Relaxed structures: LiNbO3

In LiNbO3, a fraction x of the Li atoms was replaced by K. Every composition used one cell of 10 atoms with 2 of these sites, and the atoms and the lattice relaxed.

LiNbO3 (R-3), relaxed in PBEsol (VASP):
{"group": "R-3", "cell": {"a": 5.193, "c": 14.157}, "sites": [["Li", "6c", 0, 0, 0.1432], ["Nb", "6c", 0, 0, 0.3555], ["O", "18f", 0.017, 0.3788, 0.922]]}

LiNbO3 (R-3), relaxed in optB88-vdW (SIESTA):
{"group": "R-3", "cell": {"a": 5.242, "c": 14.262}, "sites": [["Li", "6c", 0, 0, 0.1421], ["Nb", "6c", 0, 0, 0.3563], ["O", "18f", 0.0168, 0.6389, 0.9216]]}

KLiNb2O6 (R3), relaxed in PBEsol (VASP):
{"group": "R3", "cell": {"a": 5.301, "c": 18.462}, "sites": [["K", "3a", 0, 0, 0.857], ["Li", "3a", 0, 0, 0.0695], ["Nb", "3a", 0, 0, 0.3543], ["Nb", "3a", 0, 0, 0.662], ["O", "9b", 0.0086, 0.6209, 0.9507], ["O", "9b", 0.0353, 0.3385, 0.4017]]}

KLiNb2O6 (R3), relaxed in optB88-vdW (SIESTA):
{"group": "R3", "cell": {"a": 5.365, "c": 17.87}, "sites": [["K", "3a", 0, 0, 0.8581], ["Li", "3a", 0, 0, 0.0837], ["Nb", "3a", 0, 0, 0.3544], ["Nb", "3a", 0, 0, 0.6587], ["O", "9b", 0.0103, 0.6109, 0.9453], ["O", "9b", 0.0336, 0.3381, 0.403]]}

KNbO3 (R-3), relaxed in PBEsol (VASP):
{"group": "R-3", "cell": {"a": 5.438, "c": 17.598}, "sites": [["K", "6c", 0, 0, 0.1376], ["Nb", "6c", 0, 0, 0.3451], ["O", "18f", 0.0078, 0.4299, 0.9341]]}
